Crystal record: CaNiPt2Al2 (Cmmm)

This crystal was built from CaNi3Al2 (P6/mmm) by replacing 66.7% of the Ni by Pt in an ordered pattern.

Method
r2SCAN: meta-GGA DFT (our DFT code), gave the structure
HSE06: hybrid DFT (our DFT code), relaxed for itself
PBEsol: plane-wave DFT (our DFT code), relaxed for itself
MACE-MPA-0: machine-learned potential, relaxed for itself

Computing times, on virtual CPUs of a shared AMD EPYC server
Method | k-points | One run
r2SCAN (our DFT code) | 8×8×10 | 78 s on 1 CPU
PBEsol (our DFT code) | 8×8×10 | 53 s on 1 CPU
r2SCAN+rVV10 (our DFT code) | 8×8×10 | 52 s on 1 CPU
HSE06 (our DFT code) | 7×7×8 | 50 s on 4 CPUs
MACE-MPA-0 | n/a | under 1 s on 1 CPU
PBEsol+DMFT (w2dynamics) | 10×8×8 | not given
One run is the wall time to compute the 6-atom cell from scratch, at fixed geometry with those k-points, plus any analysis of its bands, orbitals and charges, which differs between methods. DMFT's k-points and times are for primitive cells, which can have fewer atoms, and one run covers its bands and all the iterations of its loop.

The properties listed below are for a state with no moment on Ni. HSE06 tends to make a metal's bands too wide and its moments too large, so a GGA is often nearer to measurement. The density of states is a broadened average over interpolated bands, and can be 20% or more from the value at the Fermi level itself.

Properties
Property | r2SCAN | HSE06 | PBEsol | MACE-MPA-0
Formation energy (eV/atom) | −0.944 | −0.999 | −0.876 | −0.890
Volume per atom (Å³) | 16.59 | 16.63 | 16.40 | 17.02
Bulk modulus (GPa) | n/a | 133 | 137 | 114
Density of states within 0.4 eV of E_F (states/eV per atom) | 0.33 | 0.23 | 0.36 | n/a
Shear modulus (GPa) | n/a | 80 | 78 | 61
Debye temperature from elasticity (K) | n/a | 385 | 379 | 339

It has no band gap in r2SCAN. It has none in HSE06 either. GAM in the program VASP disagrees on the formation energy, giving −0.539 eV/atom. Dynamical mean-field theory (PBEsol+DMFT in w2dynamics; U = 8.5 eV and J = 0.93 eV on Ni d) describes the paramagnet at 600 K. Such results depend on U and J. The paramagnet is a Fermi liquid. It has a mass enhancement of 1.1 and no large unscreened d moment.

Stability
At 0 K, r2SCAN finds no imaginary vibration at the zone centre. Its r2SCAN energy of mixing from CaNi3Al2 and CaPt3Al2 in the P6/mmm structure is −44 meV/atom.

Structure
The crystal is orthorhombic (Cmmm). Its primitive cell in POSCAR format:
CaNiPt2Al2
1.0
5.3816 -0.129 0
-2.8025 4.8541 0
0 0 3.865
Al Ca Pt Ni
2 1 2 1
Direct
0.3125 0.6563 0
0.6875 0.3437 0
0 0 0
0.5 0 0.5
0.5 0.5 0.5
0 0.5 0.5